Relaxed structures: Sn2GeSi

In Sn2GeSi, every Ge atom was replaced by C or Pb. Each began in the structure of Sn2GeSi, and the atoms and the lattice relaxed within its symmetry.

Sn2GeSi (C2), relaxed in PBEsol (our DFT code):
{"group": "C2", "cell": {"a": 8.564, "b": 8.567, "c": 7.315, "beta": 125.15}, "sites": [["Ge", "4c", 0.0503, 0.3288, 0.872], ["Si", "4c", 0.0487, 0.5497, 0.3779], ["Sn", "4c", 0.0742, 0.7976, 0.8722], ["Sn", "4c", 0.0802, 0.074, 0.3775]]}

Sn2GeSi (C2), relaxed in rev-vdW-DF2 (VASP):
{"group": "C2", "cell": {"a": 8.658, "b": 8.664, "c": 7.393, "beta": 125.14}, "sites": [["Ge", "4c", 0.0505, 0.329, 0.8714], ["Si", "4c", 0.0487, 0.5501, 0.3788], ["Sn", "4c", 0.0736, 0.7975, 0.872], ["Sn", "4c", 0.08, 0.0734, 0.3775]]}

Sn2GeSi (C2), relaxed in MS0 (VASP):
{"group": "C2", "cell": {"a": 8.578, "b": 8.585, "c": 7.303, "beta": 125.14}, "sites": [["Ge", "4c", 0.0508, 0.33, 0.8731], ["Si", "4c", 0.0498, 0.5488, 0.3789], ["Sn", "4c", 0.0739, 0.7974, 0.872], ["Sn", "4c", 0.0784, 0.0738, 0.3758]]}

Sn2GeSi (C2), relaxed in HISS (our DFT code):
{"group": "C2", "cell": {"a": 8.526, "b": 8.528, "c": 7.289, "beta": 125.15}, "sites": [["Ge", "4c", 0.0507, 0.3281, 0.8723], ["Si", "4c", 0.0493, 0.5501, 0.3777], ["Sn", "4c", 0.074, 0.7981, 0.8725], ["Sn", "4c", 0.0794, 0.0737, 0.3774]]}

Sn2GeSi (C2), relaxed in LDA (CP2K):
{"group": "C2", "cell": {"a": 8.431, "b": 8.434, "c": 7.216, "beta": 125.12}, "sites": [["Ge", "4c", 0.0509, 0.3277, 0.8725], ["Si", "4c", 0.0497, 0.5504, 0.3776], ["Sn", "4c", 0.0736, 0.7987, 0.8727], ["Sn", "4c", 0.0787, 0.0732, 0.3772]]}

Sn2CSi (C2), relaxed in PBEsol (our DFT code):
{"group": "C2", "cell": {"a": 8.965, "b": 7.968, "c": 6.019, "beta": 132.13}, "sites": [["C", "4c", 0.0144, 0.6683, 0.133], ["Si", "4c", 0.0313, 0.486, 0.7223], ["Sn", "4c", 0.1006, 0.8958, 0.8098], ["Sn", "4c", 0.1571, 0.1999, 0.356]]}

Sn2CSi (C2), relaxed in rev-vdW-DF2 (VASP):
{"group": "C2", "cell": {"a": 8.974, "b": 8.086, "c": 6.048, "beta": 131.33}, "sites": [["C", "4c", 0.0114, 0.6669, 0.1288], ["Si", "4c", 0.0304, 0.4866, 0.721], ["Sn", "4c", 0.1022, 0.8957, 0.8106], ["Sn", "4c", 0.1562, 0.2007, 0.3536]]}

Sn2CSi (C2), relaxed in MS0 (VASP):
{"group": "C2", "cell": {"a": 8.955, "b": 7.919, "c": 6.033, "beta": 131.42}, "sites": [["C", "4c", 0.0089, 0.3337, 0.8902], ["Si", "4c", 0.0308, 0.5169, 0.3393], ["Sn", "4c", 0.0974, 0.1, 0.3861], ["Sn", "4c", 0.1586, 0.7995, 0.9697]]}

Sn2PbSi (C2), relaxed in rev-vdW-DF2 (VASP):
{"group": "C2", "cell": {"a": 8.993, "b": 9.117, "c": 7.829, "beta": 124.71}, "sites": [["Pb", "4c", 0.0607, 0.3283, 0.8608], ["Si", "4c", 0.055, 0.5675, 0.3923], ["Sn", "4c", 0.05, 0.7957, 0.8581], ["Sn", "4c", 0.0828, 0.0585, 0.3851]]}

Sn2PbSi (C2), relaxed in r2SCAN (our DFT code):
{"group": "C2", "cell": {"a": 8.943, "b": 9.048, "c": 7.773, "beta": 124.74}, "sites": [["Pb", "4c", 0.0605, 0.3284, 0.8602], ["Si", "4c", 0.0548, 0.5671, 0.3911], ["Sn", "4c", 0.0506, 0.796, 0.8586], ["Sn", "4c", 0.0834, 0.0586, 0.3858]]}

Sn2PbSi (C2), relaxed in MS0 (VASP):
{"group": "C2", "cell": {"a": 8.901, "b": 9.014, "c": 7.728, "beta": 124.66}, "sites": [["Pb", "4c", 0.0604, 0.3271, 0.8606], ["Si", "4c", 0.0547, 0.5667, 0.3908], ["Sn", "4c", 0.0524, 0.7971, 0.8599], ["Sn", "4c", 0.0824, 0.0592, 0.3851]]}

Sn2PbSi (C2), relaxed in HISS (our DFT code):
{"group": "C2", "cell": {"a": 8.879, "b": 8.955, "c": 7.694, "beta": 124.84}, "sites": [["Pb", "4c", 0.0608, 0.3277, 0.8612], ["Si", "4c", 0.055, 0.5664, 0.3901], ["Sn", "4c", 0.0516, 0.7968, 0.8597], ["Sn", "4c", 0.0831, 0.0591, 0.3859]]}

Sn2PbSi (C2), relaxed in HSE06 (our DFT code):
{"group": "C2", "cell": {"a": 8.93, "b": 9.024, "c": 7.75, "beta": 124.78}, "sites": [["Pb", "4c", 0.0606, 0.3281, 0.8606], ["Si", "4c", 0.0548, 0.5667, 0.3905], ["Sn", "4c", 0.0512, 0.7964, 0.8591], ["Sn", "4c", 0.0833, 0.0589, 0.3859]]}

Sn2PbSi (C2), relaxed in LDA (CP2K):
{"group": "C2", "cell": {"a": 8.747, "b": 8.824, "c": 7.578, "beta": 124.89}, "sites": [["Pb", "4c", 0.0603, 0.3268, 0.8625], ["Si", "4c", 0.0548, 0.5658, 0.3888], ["Sn", "4c", 0.0531, 0.7976, 0.8611], ["Sn", "4c", 0.0818, 0.0597, 0.3847]]}

Sn2PbSi (C2), held on the lattice of Sn2GeSi, relaxed in PBEsol (our DFT code):
{"group": "C2", "cell": {"a": 8.564, "b": 8.567, "c": 7.315, "beta": 125.15}, "sites": [["Pb", "4c", 0.0619, 0.3292, 0.8609], ["Si", "4c", 0.0575, 0.5662, 0.3936], ["Sn", "4c", 0.051, 0.7954, 0.8584], ["Sn", "4c", 0.0835, 0.0592, 0.3865]]}

Sn2PbSi (C2), held on the lattice of Sn2GeSi, relaxed in rev-vdW-DF2 (VASP):
{"group": "C2", "cell": {"a": 8.658, "b": 8.664, "c": 7.393, "beta": 125.14}, "sites": [["Pb", "4c", 0.0626, 0.3288, 0.8626], ["Si", "4c", 0.0578, 0.5666, 0.3947], ["Sn", "4c", 0.0507, 0.7953, 0.8584], ["Sn", "4c", 0.0828, 0.0593, 0.3854]]}

Sn2PbSi (C2), held on the lattice of Sn2GeSi, relaxed in r2SCAN (our DFT code):
{"group": "C2", "cell": {"a": 8.589, "b": 8.591, "c": 7.336, "beta": 125.15}, "sites": [["Pb", "4c", 0.0614, 0.3288, 0.8607], ["Si", "4c", 0.0567, 0.5664, 0.3928], ["Sn", "4c", 0.0517, 0.7958, 0.8592], ["Sn", "4c", 0.0841, 0.059, 0.387]]}

Sn2PbSi (C2), held on the lattice of Sn2GeSi, relaxed in MS0 (VASP):
{"group": "C2", "cell": {"a": 8.578, "b": 8.582, "c": 7.304, "beta": 125.15}, "sites": [["Pb", "4c", 0.0615, 0.3282, 0.8611], ["Si", "4c", 0.0576, 0.5662, 0.3934], ["Sn", "4c", 0.053, 0.7963, 0.8603], ["Sn", "4c", 0.082, 0.0592, 0.385]]}

Sn2PbSi (C2), held on the lattice of Sn2GeSi, relaxed in HISS (our DFT code):
{"group": "C2", "cell": {"a": 8.526, "b": 8.528, "c": 7.288, "beta": 125.15}, "sites": [["Pb", "4c", 0.0615, 0.3282, 0.8614], ["Si", "4c", 0.0563, 0.5658, 0.3914], ["Sn", "4c", 0.052, 0.7965, 0.8595], ["Sn", "4c", 0.0839, 0.0595, 0.3871]]}

Sn2PbSi (C2), held on the lattice of Sn2GeSi, relaxed in HSE06 (our DFT code):
{"group": "C2", "cell": {"a": 8.581, "b": 8.582, "c": 7.331, "beta": 125.15}, "sites": [["Pb", "4c", 0.0609, 0.3286, 0.8606], ["Si", "4c", 0.0566, 0.5663, 0.3922], ["Sn", "4c", 0.0525, 0.796, 0.8599], ["Sn", "4c", 0.0839, 0.0591, 0.3869]]}

Sn2PbSi (C2), held on the lattice of Sn2GeSi, relaxed in LDA (CP2K):
{"group": "C2", "cell": {"a": 8.43, "b": 8.433, "c": 7.215, "beta": 125.11}, "sites": [["Pb", "4c", 0.0611, 0.3271, 0.8631], ["Si", "4c", 0.0563, 0.5654, 0.3902], ["Sn", "4c", 0.0539, 0.7975, 0.8616], ["Sn", "4c", 0.0821, 0.0601, 0.3853]]}
